Relaxed structures: MgSc4PdCu2

In MgSc4PdCu2, one Pd atom in 4 was replaced by Ni, In or Au. All runs used one cell of 32 atoms, in which the atoms and the lattice relaxed.

MgSc4PdCu2 (R-3m), relaxed in PBEsol:
{"group": "R-3m", "cell": {"a": 4.66, "c": 23.043}, "sites": [["Cu", "6c", 0, 0, 0.2599], ["Mg", "3a", 0, 0, 0], ["Pd", "3b", 0, 0, 0.5], ["Sc", "6c", 0, 0, 0.1301], ["Sc", "6c", 0, 0, 0.3823]]}

Ni substituting for Pd in MgSc4PdCu2 (R-3m), 1 in 4, relaxed in r2SCAN:
{"group": "R-3m", "cell": {"a": 9.389, "c": 23.136}, "sites": [["Cu", "6c", 0, 0, 0.26], ["Cu", "18h", 0.0003, 0.5001, 0.7401], ["Mg", "3a", 0, 0, 0], ["Mg", "9e", 0, 0.5, 0], ["Ni", "3b", 0, 0, 0.5], ["Pd", "9d", 0, 0.5, 0.5], ["Sc", "6c", 0, 0, 0.1316], ["Sc", "6c", 0, 0, 0.3857], ["Sc", "18h", 0.0008, 0.5004, 0.3828], ["Sc", "18h", 0.0072, 0.5036, 0.1311]]}

Ni substituting for Pd in MgSc4PdCu2 (R-3m), 1 in 4, relaxed in PBEsol:
{"group": "R-3m", "cell": {"a": 9.297, "c": 22.956}, "sites": [["Cu", "6c", 0, 0, 0.2405], ["Cu", "18h", 0.0007, 0.5004, 0.2403], ["Mg", "3b", 0, 0, 0.5], ["Mg", "9d", 0, 0.5, 0.5], ["Ni", "3a", 0, 0, 0], ["Pd", "9e", 0, 0.5, 0], ["Sc", "6c", 0, 0, 0.1145], ["Sc", "6c", 0, 0, 0.3687], ["Sc", "18h", 0.0007, 0.5003, 0.8825], ["Sc", "18h", 0.0071, 0.5035, 0.6308]]}

In substituting for Pd in MgSc4PdCu2 (R-3m), 1 in 4, relaxed in r2SCAN:
{"group": "R-3m", "cell": {"a": 9.473, "c": 23.335}, "sites": [["Cu", "6c", 0, 0, 0.2594], ["Cu", "18h", 0.0057, 0.5029, 0.2592], ["In", "3b", 0, 0, 0.5], ["Mg", "3a", 0, 0, 0], ["Mg", "9e", 0, 0.5, 0], ["Pd", "9d", 0, 0.5, 0.5], ["Sc", "6c", 0, 0, 0.1285], ["Sc", "6c", 0, 0, 0.3761], ["Sc", "18h", 0.0024, 0.5012, 0.6177], ["Sc", "18h", 0.0132, 0.5066, 0.8704]]}

In substituting for Pd in MgSc4PdCu2 (R-3m), 1 in 4, relaxed in PBEsol:
{"group": "R-3m", "cell": {"a": 9.382, "c": 23.132}, "sites": [["Cu", "6c", 0, 0, 0.2406], ["Cu", "18h", 0.0065, 0.5032, 0.7586], ["In", "3a", 0, 0, 0], ["Mg", "3b", 0, 0, 0.5], ["Mg", "9d", 0, 0.5, 0.5], ["Pd", "9e", 0, 0.5, 0], ["Sc", "6c", 0, 0, 0.124], ["Sc", "6c", 0, 0, 0.3717], ["Sc", "18h", 0.0025, 0.5012, 0.118], ["Sc", "18h", 0.0131, 0.5065, 0.3705]]}

Au substituting for Pd in MgSc4PdCu2 (R-3m), 1 in 4, relaxed in r2SCAN:
{"group": "R-3m", "cell": {"a": 9.426, "c": 23.301}, "sites": [["Au", "3a", 0, 0, 0], ["Cu", "6c", 0, 0, 0.2398], ["Cu", "18h", 0.0002, 0.5001, 0.7609], ["Mg", "3b", 0, 0, 0.5], ["Mg", "9d", 0, 0.5, 0.5], ["Pd", "9e", 0, 0.5, 0], ["Sc", "6c", 0, 0, 0.1195], ["Sc", "6c", 0, 0, 0.3703], ["Sc", "18h", 0.0003, 0.5001, 0.1174], ["Sc", "18h", 0.0036, 0.5018, 0.3701]]}

Au substituting for Pd in MgSc4PdCu2 (R-3m), 1 in 4, relaxed in PBEsol:
{"group": "R-3m", "cell": {"a": 9.335, "c": 23.109}, "sites": [["Au", "3a", 0, 0, 0], ["Cu", "6c", 0, 0, 0.24], ["Cu", "18h", 0.0005, 0.5003, 0.7604], ["Mg", "3b", 0, 0, 0.5], ["Mg", "9d", 0, 0.5, 0.5], ["Pd", "9e", 0, 0.5, 0], ["Sc", "6c", 0, 0, 0.1198], ["Sc", "6c", 0, 0, 0.3706], ["Sc", "18h", 0.0003, 0.5002, 0.1177], ["Sc", "18h", 0.0041, 0.502, 0.3703]]}
